Computed properties of ZnCd4Se2Te3 (Cm)

ZnCd4Se2Te3 was built from Zn5Se2Te3 (Imm2; itself made from ZnTe by substitution) by replacing 80% of the Zn by Hg in an ordered pattern, then replacing Hg by Cd.

The geometry is from r2SCAN (VASP, 450 eV cutoff) under symmetry constraints. Single-point runs followed with the hybrid HSE06 (VASP). Values from PBEsol (VASP) follow a separate relaxation.

Computing times, on virtual CPUs of a shared AMD EPYC server
Method | k-points | One run
r2SCAN (VASP) | 5×4×5 | not given
r2SCAN (GPAW) | 5×4×5 | 46 min on 8 CPUs
PBEsol (VASP) | 5×4×5 | not given
revTPSS (VASP) | 5×4×5 | not given
mBEEF (VASP) | 5×4×5 | not given
PBE0 (VASP) | 3×2×3 | not given
HSE06 (VASP) | 3×2×3 | not given
One run is the wall time to compute the 10-atom cell from scratch, at fixed geometry with those k-points, plus any analysis of its bands, orbitals and charges, which differs between methods.

Spin-orbit coupling is left out of the properties listed below, though the crystal holds Te.

Property | r2SCAN | HSE06 | PBEsol
Band gap (eV) | 0.81 | 1.23 | 0.31
Formation energy (eV/atom) | −0.622 | n/a | −0.440
Volume per atom (Å³) | 31.13 | n/a | 30.32
Harmonic-mean electron mass (m_e) | 0.091 | n/a | 0.049
Harmonic-mean hole mass (m_e) | 0.45 | n/a | 0.42

In r2SCAN the gap is nearly direct; the valence edge is mainly Te p; the conduction edge is mainly Cd s and Te s. PBE0 typically makes a semiconductor's gap 0.5 eV too wide. The hybrid PBE0 in the program VASP disagrees on the band gap, giving 1.82 eV.

At 0 K, the machine-learned potential PET-MAD-S 1.6 finds no imaginary vibration in a supercell of 80 atoms.

The crystal is monoclinic (Cm). Its primitive cell in fractional coordinates:
a, b, c = 4.44, 6.243, 11.874 Å; α, β, γ = 74.57°, 100.78°, 90°
Cd 0.1085 0.4038 0.217
Cd 0.8901 0.628 0.7803
Cd 0.7105 0.7709 0.4209
Cd 0.4973 0.0178 0.9947
Zn 0.2941 0.1917 0.5883
Se 0.796 0.9848 0.5919
Se 0.2093 0.5286 0.4186
Te 0.9995 0.7409 0.999
Te 0.6061 0.1316 0.2122
Te 0.3885 0.3517 0.7771

Zn has 3 Se at 2.47 to 2.56 and 1 Te at 2.65 Å.